Relaxed structures: Zn7S6Se

Biaxial strain was applied to Zn7S6Se in the (001) plane. Positive strain is tensile. The atoms and the rest of the lattice relaxed, so that the only stress is the imposed one.

Zn7S6Se (Imm2), relaxed in LDA (SIESTA):
{"group": "Imm2", "cell": {"a": 3.77, "b": 26.421, "c": 5.328}, "sites": [["S", "4d", 0, 0.1452, 0.7496], ["S", "4d", 0, 0.2857, 0.7506], ["S", "4d", 0, 0.4263, 0.7494], ["Se", "2a", 0, 0, 0.7523], ["Zn", "2b", 0, 0.5, 0.9745], ["Zn", "4d", 0, 0.0758, 0.0048], ["Zn", "4d", 0, 0.2155, 0.0034], ["Zn", "4d", 0, 0.3563, 0.0038]]}

Zn7S6Se (Imm2), -0.5% biaxial strain in the (001) plane, relaxed in r2SCAN (VASP):
{"group": "Imm2", "cell": {"a": 3.817, "b": 26.749, "c": 5.455}, "sites": [["S", "4d", 0, 0.1447, 0.2502], ["S", "4d", 0, 0.2855, 0.2496], ["S", "4d", 0, 0.4265, 0.25], ["Se", "2a", 0, 0, 0.2486], ["Zn", "2b", 0, 0.5, 0.0207], ["Zn", "4d", 0, 0.075, 0.9955], ["Zn", "4d", 0, 0.215, 0.9978], ["Zn", "4d", 0, 0.3561, 0.9973]]}

Zn7S6Se (Imm2), -0.5% biaxial strain in the (001) plane, relaxed in PBEsol (VASP):
{"group": "Imm2", "cell": {"a": 3.798, "b": 26.599, "c": 5.428}, "sites": [["S", "4d", 0, 0.1448, 0.2501], ["S", "4d", 0, 0.2856, 0.2491], ["S", "4d", 0, 0.4265, 0.2508], ["Se", "2a", 0, 0, 0.2492], ["Zn", "2b", 0, 0.5, 0.0218], ["Zn", "4d", 0, 0.0751, 0.9962], ["Zn", "4d", 0, 0.2152, 0.9967], ["Zn", "4d", 0, 0.3563, 0.9966]]}

Zn7S6Se (Imm2), -0.5% biaxial strain in the (001) plane, relaxed in LDA (SIESTA):
{"group": "Imm2", "cell": {"a": 3.751, "b": 26.288, "c": 5.365}, "sites": [["S", "4d", 0, 0.1452, 0.2504], ["S", "4d", 0, 0.2858, 0.2494], ["S", "4d", 0, 0.4263, 0.2506], ["Se", "2a", 0, 0, 0.2478], ["Zn", "2b", 0, 0.5, 0.0252], ["Zn", "4d", 0, 0.0758, 0.9953], ["Zn", "4d", 0, 0.2155, 0.9966], ["Zn", "4d", 0, 0.3563, 0.9961]]}

Zn7S6Se (Imm2), -1% biaxial strain in the (001) plane, relaxed in r2SCAN (VASP):
{"group": "Imm2", "cell": {"a": 3.798, "b": 26.615, "c": 5.486}, "sites": [["S", "4d", 0, 0.1448, 0.2502], ["S", "4d", 0, 0.2855, 0.2488], ["S", "4d", 0, 0.4265, 0.2507], ["Se", "2a", 0, 0, 0.2494], ["Zn", "2b", 0, 0.5, 0.0212], ["Zn", "4d", 0, 0.075, 0.9964], ["Zn", "4d", 0, 0.215, 0.9962], ["Zn", "4d", 0, 0.3563, 0.9974]]}

Zn7S6Se (Imm2), -1% biaxial strain in the (001) plane, relaxed in PBEsol (VASP):
{"group": "Imm2", "cell": {"a": 3.779, "b": 26.465, "c": 5.46}, "sites": [["S", "4d", 0, 0.1449, 0.2501], ["S", "4d", 0, 0.2856, 0.249], ["S", "4d", 0, 0.4265, 0.2509], ["Se", "2a", 0, 0, 0.2494], ["Zn", "2b", 0, 0.5, 0.0221], ["Zn", "4d", 0, 0.0751, 0.9963], ["Zn", "4d", 0, 0.2152, 0.9965], ["Zn", "4d", 0, 0.3563, 0.9965]]}

Zn7S6Se (Imm2), -1% biaxial strain in the (001) plane, relaxed in LDA (SIESTA):
{"group": "Imm2", "cell": {"a": 3.732, "b": 26.155, "c": 5.4}, "sites": [["S", "4d", 0, 0.1452, 0.7496], ["S", "4d", 0, 0.2858, 0.7506], ["S", "4d", 0, 0.4263, 0.7493], ["Se", "2a", 0, 0, 0.7523], ["Zn", "2b", 0, 0.5, 0.9751], ["Zn", "4d", 0, 0.0758, 0.0046], ["Zn", "4d", 0, 0.2155, 0.0034], ["Zn", "4d", 0, 0.3564, 0.0038]]}

Zn7S6Se (Imm2), -1.5% biaxial strain in the (001) plane, relaxed in r2SCAN (VASP):
{"group": "Imm2", "cell": {"a": 3.778, "b": 26.48, "c": 5.518}, "sites": [["S", "4d", 0, 0.1448, 0.7499], ["S", "4d", 0, 0.2856, 0.7512], ["S", "4d", 0, 0.4265, 0.7492], ["Se", "2a", 0, 0, 0.7505], ["Zn", "2b", 0, 0.5, 0.9788], ["Zn", "4d", 0, 0.075, 0.0035], ["Zn", "4d", 0, 0.2151, 0.0037], ["Zn", "4d", 0, 0.3563, 0.0028]]}

Zn7S6Se (Imm2), -1.5% biaxial strain in the (001) plane, relaxed in PBEsol (VASP):
{"group": "Imm2", "cell": {"a": 3.76, "b": 26.332, "c": 5.492}, "sites": [["S", "4d", 0, 0.1448, 0.25], ["S", "4d", 0, 0.2857, 0.249], ["S", "4d", 0, 0.4265, 0.2509], ["Se", "2a", 0, 0, 0.2497], ["Zn", "2b", 0, 0.5, 0.0222], ["Zn", "4d", 0, 0.075, 0.9963], ["Zn", "4d", 0, 0.2152, 0.9965], ["Zn", "4d", 0, 0.3563, 0.9963]]}

Zn7S6Se (Imm2), -1.5% biaxial strain in the (001) plane, relaxed in LDA (SIESTA):
{"group": "Imm2", "cell": {"a": 3.713, "b": 26.023, "c": 5.436}, "sites": [["S", "4d", 0, 0.1452, 0.7496], ["S", "4d", 0, 0.2858, 0.7506], ["S", "4d", 0, 0.4263, 0.7493], ["Se", "2a", 0, 0, 0.7523], ["Zn", "2b", 0, 0.5, 0.9753], ["Zn", "4d", 0, 0.0758, 0.0046], ["Zn", "4d", 0, 0.2155, 0.0033], ["Zn", "4d", 0, 0.3564, 0.0037]]}

Zn7S6Se (Imm2), -1.5% biaxial strain in the (001) plane, other dimensions held, relaxed in r2SCAN (VASP):
{"group": "Imm2", "cell": {"a": 3.778, "b": 26.48, "c": 5.423}, "sites": [["S", "4d", 0, 0.1447, 0.25], ["S", "4d", 0, 0.2857, 0.2489], ["S", "4d", 0, 0.4266, 0.2508], ["Se", "2a", 0, 0, 0.2492], ["Zn", "2b", 0, 0.5, 0.0217], ["Zn", "4d", 0, 0.075, 0.9963], ["Zn", "4d", 0, 0.2151, 0.9968], ["Zn", "4d", 0, 0.3565, 0.9968]]}

Zn7S6Se (Imm2), -1.5% biaxial strain in the (001) plane, other dimensions held, relaxed in PBEsol (VASP):
{"group": "Imm2", "cell": {"a": 3.76, "b": 26.332, "c": 5.395}, "sites": [["S", "4d", 0, 0.1449, 0.7498], ["S", "4d", 0, 0.2857, 0.7507], ["S", "4d", 0, 0.4265, 0.7493], ["Se", "2a", 0, 0, 0.7511], ["Zn", "2b", 0, 0.5, 0.9778], ["Zn", "4d", 0, 0.0751, 0.004], ["Zn", "4d", 0, 0.2152, 0.0032], ["Zn", "4d", 0, 0.3563, 0.0035]]}

Zn7S6Se (Imm2), -1.5% biaxial strain in the (001) plane, other dimensions held, relaxed in LDA (SIESTA):
{"group": "Imm2", "cell": {"a": 3.713, "b": 26.023, "c": 5.329}, "sites": [["S", "4d", 0, 0.1453, 0.7495], ["S", "4d", 0, 0.2858, 0.7507], ["S", "4d", 0, 0.4263, 0.7492], ["Se", "2a", 0, 0, 0.7524], ["Zn", "2b", 0, 0.5, 0.9743], ["Zn", "4d", 0, 0.0758, 0.0044], ["Zn", "4d", 0, 0.2155, 0.0037], ["Zn", "4d", 0, 0.3564, 0.0041]]}
